Crystal record: Pb3Zn4S3Te4 (R3m)

This crystal was modelled from Cd3Zn4S3Te4 (R3m; itself made from ZnTe by substitution) by replacing Cd by Pb.

Method
Structure relaxed by r2SCAN in the program VASP. Relaxed separately: PBEsol (VASP) and the machine-learned potential PET-OMat-S.

Computing times, on virtual CPUs of a shared Intel Xeon server
Method | k-points | One run
r2SCAN (VASP) | 9×9×9 | 16 min on 16 CPUs
PBEsol (VASP) | 9×9×9 | 6 min on 16 CPUs
HSE06 (VASP) | 5×5×5 | 3.5 h on 16 CPUs
PET-OMat-S | n/a | under 1 s on 1 CPU
One run is the wall time to compute the 14-atom cell from scratch, at fixed geometry with those k-points, plus any analysis of its bands, orbitals and charges, which differs between methods.

An atom moved by 1.0 Å as the cell relaxed, so its bonds may not be those that it was built with. A machine-learned potential finds that this structure, once disturbed, distorts and gains at least 61 meV per atom. The formation energy's elemental references include the S8 molecule. The density of states is a broadened average over interpolated bands, and can be 20% or more from the value at the Fermi level itself.

Structure
The crystal is trigonal (R3m). Its primitive cell in POSCAR format:
Pb3Zn4S3Te4
1.0
2.0638 3.5745 0
-2.0638 3.5745 0
0 -2.383 28.9535
S Zn Pb Te
3 4 3 4
Direct
0.9744 0.9744 0.9232
0.5429 0.5429 0.6288
0.6751 0.6751 0.0252
0.6475 0.6475 0.9426
0.9471 0.9471 0.8414
0.057 0.057 0.1709
0.3483 0.3483 0.0448
0.2254 0.2254 0.6763
0.5044 0.5044 0.5131
0.7756 0.7756 0.3268
0.2682 0.2682 0.8047
0.8169 0.8169 0.4506
0.0879 0.0879 0.2636
0.3793 0.3793 0.138

Properties
Property | r2SCAN | PBEsol | PET-OMat-S
Formation energy (eV/atom) | −0.503 | −0.347 | −0.416
Volume per atom (Å³) | 30.51 | 29.47 | 31.28
Density of states within 0.4 eV of E_F (states/eV per atom) | 0.15 | 0.17 | n/a

It has no band gap in r2SCAN, and the states at the Fermi level are mainly Te p and Pb p.

Stability
At 0 K, PET-OMat-S finds a vibration that is very soft or unstable.